Li2Cr3BiO8 (R-3m)

The starting structure is that of Li2Fe3BiO8 (R-3m), with Fe replaced by Cr.

Method
VASP relaxed the atoms and the lattice in PBE+U, with PBE PAW potentials (Li_sv, O, Cr_pv, Bi), a 520 eV cutoff, Gaussian smearing of 0.05 eV, U = 3.7 eV on Cr d and 4×4×4 k-points along the computed cell's own vectors. r2SCAN was run once at that geometry, with no U, from the same starting spins. Its potential for Cr has the 3p shell in the core. The spins are collinear and spin–orbit coupling is left out, so no moment has an orbital part. An atom's moment is the part within a sphere round it, so the atoms' moments needn't add up to the cell's. In a test, such moments on V to Ni lay typically 0.2 to 0.4 μB from measured ordered moments. In a test, a search of spin orders like the one below ended with antiparallel spins for three in four known antiferromagnets, and with parallel ones for seven in eight ferromagnets.

Computing times, on virtual CPUs of a shared server
Method | k-points | Work | Runs | Total CPU time
PBE+U (VASP) | 4×4×4 | 1 cell of 28 atoms, relaxed | 7 | 2.3 h
r2SCAN (VASP) | 4×4×4 | 1 cell of 28 atoms, fixed geometry | 1 | 63 min
A total includes any relaxation, mostly from another method's geometry, and further runs for band edges, spin states, other properties or references, whose cells and meshes can differ.

The PBE+U formation energy is against the pure elements, each relaxed by the same method but with no U on Cr. It includes the fitted corrections of Wang et al. (2021) that the Materials Project uses: −0.687 eV for each O and −1.999 eV for each Cr. In a test on known compounds, such values lay typically 0.05 eV per atom from measured enthalpies, and over 0.18 in one case of ten. It doesn't show whether the crystal is stable against other compounds.

Results
Net spin moment of the 28-atom cell: PBE+U gives 0.00 μB, r2SCAN gives 0.00 μB
Formation energy: PBE+U gives −2.148 eV/atom
Volume: PBE+U gives 11.59 Å³ per atom

In PBE+U the state given has antiparallel spins that cancel, and a gap at the computed k-points. Its spins started with sizes of 4 μB on Cr. The cell was doubled to hold this order. The crystal was first relaxed from a start with parallel spins, and two other patterns of signs were then tried at that geometry. The lower lay 23 meV per atom of Cr below the first state, so it was relaxed in its turn and is the one given. The first had parallel spins, with a net moment of 17.97 μB for this cell. An order that wasn't tried may lie lower. The relaxation kept the symmetry of the atoms and their starting spins. Any distortions of under 0.02 Å were then averaged out.

Structure
The crystal is trigonal (R-3m). Its 28-atom cell in extended XYZ format, in Å:
28
Lattice="3.0136 -5.2198 0 3.0136 5.2198 0 0 3.4798 10.3154" pbc="T T T"
Li 3.014 5.22 9.709
Li 3.014 5.22 5.764
Li 3.014 -1.74 4.551
Li 3.014 -1.74 0.606
O 3.014 5.22 3.615
O 3.014 1.74 1.543
O 4.619 4.293 8.892
O 3.014 7.073 8.892
O 1.409 4.293 8.892
O 1.605 0.927 6.581
O 3.014 3.367 6.581
O 4.422 0.927 6.581
O 3.014 1.74 8.772
O 3.014 -1.74 6.701
O 1.605 2.553 3.735
O 3.014 0.113 3.735
O 4.422 2.553 3.735
O 4.619 -0.813 1.423
O 3.014 -3.593 1.423
O 1.409 -0.813 1.423
Cr 3.014 3.48 2.579
Cr 4.52 0.87 2.579
Cr 1.507 0.87 2.579
Cr 3.014 0 7.737
Cr 1.507 2.61 7.737
Cr 4.52 2.61 7.737
Bi 0 0 0
Bi 3.014 1.74 5.158

Spin moments in μB, in the same order of atoms:
PBE+U: 0.00 0.00 0.00 0.00 −0.03 −0.03 0.06 0.06 0.06 0.06 0.06 0.06 0.03 0.03 −0.06 −0.06 −0.06 −0.06 −0.06 −0.06 2.94 2.94 2.94 −2.94 −2.94 −2.94 0.00 0.00
r2SCAN: 0.00 0.00 0.00 0.00 0.01 0.01 0.05 0.05 0.05 0.05 0.05 0.05 −0.01 −0.01 −0.05 −0.05 −0.05 −0.05 −0.05 −0.05 2.85 2.85 2.85 −2.85 −2.85 −2.85 0.00 0.00